Relaxed structures: Zn7S6Te

One point defect at a time was put into Zn7S6Te: S vacancy (site 6 of 6); Te-on-Zn antisite (site 2 of 7); Te-on-Zn antisite (site 7 of 7). The perfect cell has 42 atoms. Its lattice was held, and the atoms relaxed.

Zn7S6Te (R3m), relaxed in r2SCAN+D3(BJ):
{"group": "R3m", "cell": {"a": 3.864, "c": 66.328}, "sites": [["S", "3a", 0, 0, 0.1108], ["S", "3a", 0, 0, 0.2492], ["S", "3a", 0, 0, 0.5364], ["S", "3a", 0, 0, 0.6747], ["S", "3a", 0, 0, 0.8236], ["S", "3a", 0, 0, 0.962], ["Te", "3a", 0, 0, 0.3936], ["Zn", "3a", 0, 0, 0.1459], ["Zn", "3a", 0, 0, 0.2843], ["Zn", "3a", 0, 0, 0.433], ["Zn", "3a", 0, 0, 0.5715], ["Zn", "3a", 0, 0, 0.7093], ["Zn", "3a", 0, 0, 0.8587], ["Zn", "3a", 0, 0, 0.9971]]}

Zn7S6Te (started in R3m), relaxed in HSE06:
{"group": "Cm", "cell": {"a": 6.771, "b": 3.909, "c": 22.484, "beta": 95.76}, "sites": [["S", "2a", 0.0364, 0.5, 0.6092], ["S", "2a", 0.1108, 0, 0.3323], ["S", "2a", 0.1748, 0.5, 0.0244], ["S", "2a", 0.2492, 0, 0.7476], ["S", "2a", 0.3236, 0.5, 0.4708], ["S", "2a", 0.462, 0.5, 0.8861], ["Te", "2a", 0.3935, 0, 0.1807], ["Zn", "2a", 0.0714, 0.5, 0.7143], ["Zn", "2a", 0.1458, 0, 0.4375], ["Zn", "2a", 0.2094, 0.5, 0.1282], ["Zn", "2a", 0.2842, 0, 0.8527], ["Zn", "2a", 0.3586, 0.5, 0.5759], ["Zn", "2a", 0.433, 0, 0.299], ["Zn", "2a", 0.4971, 0.5, 0.9912]]}

A neutral S vacancy (site 6 of 6) in Zn7S6Te (R3m), 42-atom cell, relaxed in r2SCAN:
41
Lattice="-5.8288 -3.3653 0 0 6.7306 0 -1.9429 -1.1218 -22.2162" pbc="T T T"
Zn -5.373 -0.859 -22.027
S -5.808 -3.308 -21.594
S -7.712 -0.011 -21.594
Zn -4.109 -0.129 -19.986
Zn -5.907 3.274 -19.262
Zn -2.062 3.343 -19.262
Te -2.208 0.969 -18.45
Te -4.007 -2.169 -18.253
Te -5.825 0.979 -18.253
Zn -2.067 1.05 -15.748
Zn -3.974 -2.275 -15.628
Zn -5.9 1.061 -15.628
S -5.948 -1.19 -14.896
S -2.016 -1.163 -14.888
S -3.958 2.201 -14.888
Zn -5.89 -1.157 -12.551
Zn -1.987 -1.14 -12.545
Zn -3.923 2.214 -12.545
S -3.935 -0.028 -11.778
S -5.867 3.338 -11.77
S -1.986 3.346 -11.77
Zn -3.89 -0.003 -9.432
Zn -5.833 3.362 -9.428
Zn -1.948 3.363 -9.428
S -3.888 -2.243 -8.656
S -5.83 1.12 -8.656
S -1.94 1.123 -8.654
Zn -3.856 -2.219 -6.315
Zn -5.792 1.135 -6.315
Zn -1.894 1.15 -6.309
S -1.907 -1.097 -5.553
S -3.846 2.262 -5.553
S -5.776 -1.091 -5.511
Zn -1.914 -1.055 -3.219
Zn -3.814 2.236 -3.219
Zn -5.678 -1.035 -3.148
S -5.766 -3.318 -2.483
S -1.87 3.396 -2.483
S -3.759 0.073 -2.298
Zn -5.509 3.207 -0.219
Zn -1.92 3.721 -0.219

A neutral S vacancy (site 6 of 6) in Zn7S6Te (R3m), 42-atom cell, relaxed in PBEsol (doubtful: this method may have relaxed the cell to another structure than the given one):
41
Lattice="-5.7888 -3.3422 0 0 6.6843 0 -1.9296 -1.1141 -22.0902" pbc="T T T"
Zn -2.033 -1.055 -22.084
Zn -5.668 -1.045 -22.077
Zn -3.86 2.109 -22.084
S -5.789 -3.34 -21.476
S -1.928 3.341 -21.476
Zn -3.863 -0.002 -20.13
Zn -5.79 3.341 -19.18
Zn -1.932 3.342 -19.18
Te -3.861 -2.025 -18.277
Te -5.614 1.011 -18.277
Te -2.109 1.011 -18.281
Zn -3.86 -2.19 -15.622
Zn -5.756 1.094 -15.622
Zn -1.965 1.093 -15.624
S -5.813 -1.128 -14.846
S -3.86 2.254 -14.846
S -1.908 5.556 -14.846
Zn -5.795 -1.118 -12.497
Zn -3.86 2.235 -12.496
Zn -1.924 5.566 -12.496
S -5.79 -3.342 -11.714
S -3.859 0 -11.731
S -1.93 3.341 -11.714
Zn -5.791 -3.341 -9.368
Zn -3.857 0.001 -9.379
Zn -1.93 3.34 -9.368
S -3.859 -2.226 -8.599
S -5.787 1.113 -8.599
S -1.931 1.113 -8.588
Zn -3.859 -2.227 -6.253
Zn -5.788 1.114 -6.253
Zn -1.93 1.114 -6.235
S -5.782 -1.11 -5.47
S -3.865 2.233 -5.471
S -1.929 5.563 -5.471
Zn -5.774 -1.106 -3.122
Zn -3.87 2.235 -3.124
Zn -1.93 5.557 -3.124
S -5.817 -3.325 -2.348
S -3.828 0.018 -2.345
S -1.929 3.309 -2.348

A neutral S vacancy (site 6 of 6) in Zn7S6Te (R3m), 42-atom cell, relaxed in r2SCAN+D3(BJ):
41
Lattice="-5.7966 -3.3467 0 0 6.6934 0 -1.9322 -1.1156 -22.1095" pbc="T T T"
Zn -5.368 -0.868 -21.965
S -5.784 -3.286 -21.498
S -7.669 -0.019 -21.498
Zn -4.022 -0.091 -19.96
Zn -5.854 3.278 -19.185
Zn -2.02 3.332 -19.185
Te -2.172 0.977 -18.348
Te -3.954 -2.124 -18.201
Te -5.749 0.984 -18.201
Zn -2.037 1.055 -15.67
Zn -3.932 -2.246 -15.579
Zn -5.844 1.064 -15.579
S -5.895 -1.173 -14.839
S -3.921 2.205 -14.831
S -1.983 5.542 -14.831
Zn -5.846 -1.144 -12.499
Zn -1.965 -1.131 -12.493
Zn -3.894 2.21 -12.493
S -3.904 -0.023 -11.728
S -5.827 3.325 -11.717
S -1.966 3.331 -11.717
Zn -5.802 -3.35 -9.381
Zn -3.869 -0.003 -9.387
Zn -1.938 3.343 -9.381
S -3.868 -2.232 -8.612
S -5.799 1.113 -8.612
S -1.933 1.115 -8.606
Zn -3.844 -2.214 -6.276
Zn -5.771 1.124 -6.276
Zn -1.897 1.136 -6.264
S -5.756 -1.092 -5.476
S -1.908 -1.1 -5.51
S -3.839 2.245 -5.51
Zn -1.914 -1.071 -3.179
Zn -3.817 2.225 -3.179
Zn -5.678 -1.047 -3.122
S -5.761 -3.306 -2.438
S -1.88 3.357 -2.438
S -3.76 0.06 -2.287
Zn -5.608 3.25 -0.15
Zn -1.922 3.558 -0.15

A neutral S vacancy (site 6 of 6) in Zn7S6Te (R3m), 42-atom cell, relaxed in HSE06:
41
Lattice="-5.8637 -3.3854 0 0 6.7708 0 -1.9546 -1.1285 -22.3707" pbc="T T T"
Zn -5.414 -0.869 -22.181
S -5.84 -3.335 -21.741
S -1.899 3.381 -21.741
Zn -4.148 -0.138 -20.086
Zn -5.947 3.292 -19.384
Zn -2.078 3.36 -19.384
Te -2.227 0.971 -18.568
Te -4.035 -2.188 -18.369
Te -5.867 0.985 -18.369
Zn -2.083 1.054 -15.853
Zn -4.002 -2.291 -15.733
Zn -5.939 1.065 -15.733
S -5.986 -1.199 -14.997
S -2.032 -1.172 -14.989
S -3.986 2.212 -14.989
Zn -5.928 -1.166 -12.639
Zn -2.002 -1.148 -12.633
Zn -3.949 2.226 -12.633
S -3.961 -0.03 -11.858
S -5.904 3.356 -11.851
S -2 3.365 -11.851
Zn -3.914 -0.003 -9.501
Zn -5.868 3.382 -9.497
Zn -1.96 3.383 -9.497
S -3.911 -2.257 -8.718
S -5.864 1.127 -8.718
S -1.952 1.13 -8.717
Zn -3.876 -2.23 -6.364
Zn -5.824 1.143 -6.364
Zn -1.903 1.158 -6.36
S -5.808 -1.096 -5.552
S -1.915 -1.1 -5.596
S -3.865 2.277 -5.596
Zn -1.921 -1.056 -3.251
Zn -3.83 2.25 -3.251
Zn -5.706 -1.038 -3.176
S -5.792 -3.337 -2.506
S -1.877 3.423 -2.506
S -3.778 0.076 -2.322
Zn -5.513 3.218 -0.236
Zn -1.924 3.773 -0.236

A neutral Te-on-Zn antisite (site 2 of 7) in Zn7S6Te (R3m), 42-atom cell, spin-polarized, relaxed in r2SCAN:
42
Lattice="-5.8288 -3.3653 0 0 6.7306 0 -1.9429 -1.1218 -22.2162" pbc="T T T"
S -5.851 -3.35 -21.58
S -3.86 0.015 -21.579
S -1.941 3.338 -21.58
Zn -5.841 -3.357 -19.284
Zn -3.872 0.008 -19.284
Zn -1.942 3.35 -19.284
Te -3.885 -2.243 -18.165
Te -5.828 1.123 -18.165
Te -1.943 1.122 -18.126
Zn -5.829 1.124 -15.547
Zn -1.945 1.121 -15.518
Zn -3.884 4.486 -15.547
S -5.825 -1.12 -14.853
S -3.889 2.246 -14.843
S -1.943 5.605 -14.843
Zn -5.828 -1.121 -12.526
Zn -3.889 2.244 -12.511
Zn -1.944 5.605 -12.511
S -5.831 -3.36 -11.829
S -3.89 -0.002 -11.829
S -1.94 3.36 -11.829
Zn -5.83 -3.346 -9.499
Zn -3.904 -0.011 -9.499
Zn -1.927 3.354 -9.499
S -5.83 1.147 -8.814
S -1.967 1.108 -8.814
S -3.864 4.473 -8.814
Zn -3.936 -2.217 -6.489
Zn -5.831 1.065 -6.489
Zn -1.897 1.148 -6.489
S -5.831 -1.123 -5.869
S -1.945 -1.123 -5.745
S -3.888 2.243 -5.745
Zn -1.942 -1.121 -3.485
Zn -3.885 2.244 -3.485
Te -5.826 -1.12 -2.532
S -3.574 0.18 -2.409
S -5.828 3.009 -2.41
S -2.251 3.545 -2.41
Zn -3.853 0.019 -0.049
Zn -5.827 3.331 -0.049
Zn -1.972 3.384 -0.049

A neutral Te-on-Zn antisite (site 2 of 7) in Zn7S6Te (R3m), 42-atom cell, spin-polarized, relaxed in PBEsol:
42
Lattice="-5.7888 -3.3422 0 0 6.6843 0 -1.9296 -1.1141 -22.0902" pbc="T T T"
S -5.775 -3.321 -21.474
S -3.805 0.031 -21.464
S -1.905 3.344 -21.474
Zn -5.779 -3.327 -19.207
Zn -3.821 0.022 -19.198
Zn -1.912 3.343 -19.207
Te -3.841 -2.217 -18.051
Te -5.77 1.124 -18.051
Te -1.905 1.128 -18.016
Zn -5.792 1.114 -15.443
Zn -1.934 1.112 -15.418
Zn -3.861 4.453 -15.443
S -5.789 -1.114 -14.76
S -3.866 2.228 -14.752
S -1.933 5.565 -14.752
Zn -5.803 -1.122 -12.44
Zn -3.876 2.22 -12.427
Zn -1.945 5.559 -12.427
S -5.806 -3.347 -11.753
S -3.879 -0.011 -11.756
S -1.942 3.33 -11.753
Zn -5.815 -3.342 -9.43
Zn -3.904 -0.026 -9.435
Zn -1.943 3.32 -9.43
S -5.816 1.118 -8.752
S -1.978 1.086 -8.765
S -3.869 4.431 -8.752
Zn -3.957 -2.223 -6.433
Zn -5.833 1.027 -6.433
Zn -1.927 1.116 -6.45
S -5.843 -1.145 -5.782
S -1.972 -1.136 -5.726
S -3.9 2.202 -5.726
Zn -3.851 2.247 -3.473
Zn -1.909 5.568 -3.473
Te -5.678 -1.05 -2.511
S -3.461 0.23 -2.378
S -5.778 2.995 -2.424
S -2.225 3.525 -2.424
Zn -3.81 0.028 -0.058
Zn -5.762 3.342 -0.104
Zn -1.916 3.366 -0.104

A neutral Te-on-Zn antisite (site 2 of 7) in Zn7S6Te (R3m), 42-atom cell, spin-polarized, relaxed in r2SCAN+D3(BJ):
42
Lattice="-5.7966 -3.3467 0 0 6.6934 0 -1.9322 -1.1156 -22.1095" pbc="T T T"
S -5.819 -3.332 -21.479
S -3.838 0.015 -21.478
S -1.93 3.32 -21.479
Zn -5.809 -3.338 -19.196
Zn -3.849 0.009 -19.195
Zn -1.931 3.331 -19.196
Te -3.863 -2.231 -18.075
Te -5.795 1.117 -18.075
Te -1.931 1.116 -18.033
Zn -5.797 1.118 -15.471
Zn -3.863 4.461 -15.471
Zn -1.934 1.114 -15.44
S -5.793 -1.113 -14.781
S -3.869 2.233 -14.771
S -1.932 5.573 -14.771
Zn -5.796 -1.115 -12.465
Zn -3.868 2.232 -12.45
Zn -1.934 5.574 -12.45
S -5.8 -3.342 -11.772
S -3.869 -0.002 -11.772
S -1.929 3.342 -11.772
Zn -5.799 -3.328 -9.453
Zn -3.883 -0.011 -9.453
Zn -1.917 3.335 -9.453
S -5.798 1.14 -8.771
S -1.956 1.102 -8.771
S -3.844 4.449 -8.771
Zn -3.915 -2.205 -6.456
Zn -5.799 1.058 -6.456
Zn -1.887 1.142 -6.456
S -5.799 -1.117 -5.823
S -1.934 -1.117 -5.724
S -3.867 2.23 -5.724
Zn -1.931 -1.115 -3.474
Zn -3.863 2.232 -3.474
Te -5.793 -1.113 -2.517
S -3.547 0.183 -2.399
S -5.795 2.987 -2.401
S -2.243 3.528 -2.401
Zn -3.832 0.019 -0.05
Zn -5.795 3.313 -0.051
Zn -1.96 3.365 -0.051

A neutral Te-on-Zn antisite (site 7 of 7) in Zn7S6Te (R3m), 42-atom cell, relaxed in r2SCAN:
42
Lattice="-5.8288 -3.3653 0 0 6.7306 0 -1.9429 -1.1218 -22.2162" pbc="T T T"
S -4.244 0.093 -22.169
S -6.18 -3.351 -21.87
S -2.276 3.377 -21.616
Zn -5.966 -3.182 -19.578
Te -4.305 -0.973 -19.648
Zn -2.098 3.089 -19.232
Te -5.832 1.032 -18.428
Te -2.024 0.811 -17.978
Te -3.939 3.975 -17.591
Zn -5.434 1.206 -15.546
Zn -1.514 1.243 -15.49
Zn -3.444 4.618 -15.168
S -5.462 -0.99 -14.71
S -3.517 2.278 -14.678
S -1.494 5.718 -14.705
Zn -5.618 -1.029 -12.387
Zn -3.667 2.273 -12.37
Zn -1.676 5.68 -12.381
S -3.656 0.04 -11.687
S -5.594 3.449 -11.689
S -1.738 3.435 -11.694
Zn -5.736 -3.306 -9.371
Zn -3.797 0.048 -9.369
Zn -1.854 3.426 -9.374
S -3.804 -2.19 -8.673
S -5.746 1.178 -8.682
S -1.864 1.18 -8.694
Zn -3.938 -2.198 -6.356
Zn -5.878 1.169 -6.358
Zn -1.999 1.172 -6.38
S -5.897 -1.081 -5.679
S -2.004 -1.065 -5.683
S -3.941 2.29 -5.667
Zn -6.044 -1.107 -3.361
Zn -2.141 -1.058 -3.369
Zn -4.057 2.28 -3.345
S -6.014 -3.356 -2.652
S -4.126 0.026 -2.687
S -2.128 3.446 -2.671
Zn -4.273 0.039 -0.369
Zn -0.336 -0.011 -0.327
Zn -2.233 3.48 -0.347

A neutral Te-on-Zn antisite (site 7 of 7) in Zn7S6Te (R3m), 42-atom cell, relaxed in PBEsol:
42
Lattice="-5.7888 -3.3422 0 0 6.6843 0 -1.9296 -1.1141 -22.0902" pbc="T T T"
S -4.23 0.082 -21.996
S -6.162 -3.339 -21.765
S -2.282 3.346 -21.482
Zn -5.976 -3.172 -19.49
Te -4.3 -1.028 -19.512
Zn -2.125 3.044 -19.111
Te -5.829 1.021 -18.32
Te -2.071 0.754 -17.865
Te -3.976 3.87 -17.446
Zn -5.354 1.235 -15.504
Zn -1.462 1.263 -15.415
Zn -3.365 4.623 -15.095
S -5.383 -0.951 -14.648
S -3.449 2.288 -14.602
S -1.433 5.712 -14.629
Zn -5.558 -1.007 -12.338
Zn -3.623 2.27 -12.307
Zn -1.645 5.653 -12.319
S -3.61 0.051 -11.626
S -5.534 3.442 -11.63
S -1.705 3.423 -11.635
Zn -5.687 -3.275 -9.325
Zn -3.761 0.054 -9.322
Zn -1.83 3.409 -9.327
S -3.767 -2.169 -8.626
S -5.696 1.178 -8.635
S -1.841 1.179 -8.646
Zn -3.911 -2.182 -6.322
Zn -5.837 1.162 -6.324
Zn -1.985 1.166 -6.344
S -5.855 -1.072 -5.642
S -1.99 -1.058 -5.648
S -3.914 2.276 -5.631
Zn -6.009 -1.103 -3.337
Zn -2.139 -1.058 -3.346
Zn -4.041 2.262 -3.321
S -4.103 0.025 -2.66
S -5.988 -3.338 -2.631
S -2.123 3.411 -2.646
Zn -4.26 0.035 -0.353
Zn -0.362 -0.028 -0.32
Zn -2.233 3.447 -0.337

A neutral Te-on-Zn antisite (site 7 of 7) in Zn7S6Te (R3m), 42-atom cell, relaxed in r2SCAN+D3(BJ):
42
Lattice="-5.7966 -3.3467 0 0 6.6934 0 -1.9322 -1.1156 -22.1095" pbc="T T T"
S -4.236 0.097 -22.054
S -6.164 -3.333 -21.768
S -2.278 3.358 -21.506
Te -4.275 -0.991 -19.556
Zn -5.937 -3.179 -19.486
Zn -2.1 3.055 -19.136
Te -5.801 1.015 -18.345
Te -2.021 0.788 -17.884
Te -3.924 3.942 -17.488
Zn -5.383 1.208 -15.506
Zn -1.488 1.244 -15.414
Zn -3.404 4.6 -15.085
S -5.414 -0.972 -14.645
S -3.481 2.268 -14.608
S -1.459 5.693 -14.639
Zn -5.58 -1.017 -12.333
Zn -3.642 2.262 -12.311
Zn -1.657 5.652 -12.325
S -3.626 0.041 -11.632
S -5.554 3.437 -11.635
S -1.722 3.42 -11.64
Zn -5.703 -3.285 -9.327
Zn -3.774 0.049 -9.325
Zn -1.842 3.41 -9.33
S -1.85 1.176 -8.654
S -3.78 -2.176 -8.631
S -5.711 1.175 -8.642
Zn -3.919 -2.185 -6.324
Zn -5.848 1.163 -6.327
Zn -1.991 1.167 -6.35
S -5.866 -1.074 -5.651
S -1.994 -1.058 -5.657
S -3.921 2.279 -5.638
Zn -2.139 -1.051 -3.352
Zn -6.019 -1.103 -3.343
Zn -4.041 2.268 -3.325
S -4.111 0.026 -2.672
S -2.123 3.428 -2.656
S -5.989 -3.339 -2.637
Zn -4.266 0.039 -0.364
Zn -0.352 -0.015 -0.322
Zn -2.236 3.467 -0.343

A neutral Te-on-Zn antisite (site 7 of 7) in Zn7S6Te (R3m), 42-atom cell, relaxed in HSE06:
42
Lattice="-5.8637 -3.3854 0 0 6.7708 0 -1.9546 -1.1285 -22.3707" pbc="T T T"
S -4.253 0.099 -22.295
S -6.196 -3.364 -22.013
S -2.277 3.407 -21.759
Te -4.363 -0.96 -19.762
Zn -6.028 -3.213 -19.711
Zn -2.112 3.099 -19.367
Te -5.866 1.017 -18.538
Te -2.051 0.811 -18.106
Te -3.983 3.997 -17.748
Zn -5.473 1.205 -15.638
Zn -1.529 1.242 -15.613
Zn -3.479 4.64 -15.307
S -5.503 -1.007 -14.819
S -3.544 2.293 -14.8
S -1.518 5.742 -14.818
Zn -5.653 -1.043 -12.479
Zn -3.689 2.286 -12.473
Zn -1.691 5.709 -12.477
S -3.682 0.04 -11.775
S -5.631 3.463 -11.776
S -1.751 3.451 -11.781
Zn -5.77 -3.328 -9.442
Zn -3.819 0.049 -9.441
Zn -1.865 3.445 -9.444
S -1.875 1.186 -8.754
S -3.828 -2.203 -8.735
S -5.782 1.185 -8.743
Zn -3.958 -2.208 -6.402
Zn -5.91 1.178 -6.402
Zn -2.007 1.182 -6.423
S -5.929 -1.085 -5.713
S -2.013 -1.069 -5.718
S -3.963 2.307 -5.702
Zn -6.069 -1.105 -3.379
Zn -2.145 -1.06 -3.386
Zn -4.076 2.3 -3.362
S -6.044 -3.368 -2.659
S -4.141 0.033 -2.693
S -2.134 3.47 -2.683
Zn -4.277 0.05 -0.358
Zn -0.326 0.002 -0.319
Zn -2.228 3.499 -0.344
